ScPdSi (P63/mmc)

ScPdSi was modelled from LaPdSi (P63/mmc) by replacing La by Sc.

Method
r2SCAN: meta-GGA DFT (our DFT code), gave the structure
PBEsol: plane-wave DFT (our DFT code), relaxed for itself

Computing times, on virtual CPUs of a shared Intel Xeon server
Method | k-points | One run
r2SCAN (our DFT code) | 9×9×4 | 55 s on 1 CPU
PBEsol (our DFT code) | 9×9×4 | 31 s on 1 CPU
LAK (VASP) | 9×9×4 | not given
HSE06 (our DFT code) | 7×7×3 | 66 s on 2 CPUs
PBEsol+DMFT (w2dynamics) | 12×12×8 | not given
One run is the wall time to compute the 6-atom cell from scratch, at fixed geometry with those k-points, plus any analysis of its bands, orbitals and charges, which differs between methods. DMFT's k-points and times are for primitive cells, which can have fewer atoms, and one run covers its bands and all the iterations of its loop.

The cell's proportions changed by 39% as it relaxed. A machine-learned potential finds that this structure, once disturbed, distorts and gains at least 82 meV per atom. The plasma energy is the unscreened one, from the bands' slopes on the Fermi surface, which was sampled on a fine grid of its own, and not on the k-mesh. It is not the plasmon's energy, which is shifted by transitions between bands. Among metals that have been measured, Drude fits to optical data mostly come within 10% of such values for simple and noble metals. They are up to about 40% lower for transition metals and their compounds, and lower still for strongly correlated ones. The mean over directions is a root mean square, and can be far from the value in any one direction: here the values in the basal plane and along c differ by a factor of up to 1.8. The product ρλ of resistivity and mean free path follows from the Fermi surface alone, which was sampled on a fine grid of its own, and not on the k-mesh. It assumes one mean free path λ for all electrons, and gives neither ρ nor λ by itself. The smaller it is, the less resistivity a thin film's or wire's surfaces add. As a guide to real films it is rough: among metals that have been measured, fits to resistivity against thickness match it for some, and are larger for most, at times tenfold. The mean over directions is a harmonic one, and can be far from the value in any one direction: here the values in the basal plane and along c differ by a factor of up to 3.2.

Properties
Property | r2SCAN | PBEsol
Formation energy (eV/atom) | −0.940 | −0.969
Volume per atom (Å³) | 16.47 | 16.04
Drude plasma energy (mean over directions), in eV | 5.37 | 5.23
Resistivity times mean free path, ρλ (mean over directions), in 10⁻¹⁶ Ω m² | 11.8 | 11.5

It has no band gap in r2SCAN, and the states at the Fermi level are mainly Sc d and Si p. Dynamical mean-field theory (PBEsol+DMFT in w2dynamics; U = 5.1 eV and J = 0.7 eV on Pd d) describes the paramagnet at 600 K. Such results depend on U and J. The paramagnet is a Fermi liquid. It has a mass enhancement of 1.0 and no large unscreened d moment.

Experiment
A sample of this composition has been made, with a cell that fits Pnma (Shinoda et al., 2023).

Stability
At 0 K, PBEsol finds it unstable, with imaginary vibration at the zone centre (down to 69i cm⁻¹).

Structure
The crystal is hexagonal (P63/mmc). Its primitive cell in extended XYZ format, in Å:
6
Lattice="4.2596 0 0 -2.1298 3.689 0 0 0 6.2898" pbc="T T T"
Si 0 2.459 4.717
Si 2.13 1.23 1.572
Pd 0 2.459 1.572
Pd 2.13 1.23 4.717
Sc 0 0 0
Sc 0 0 3.145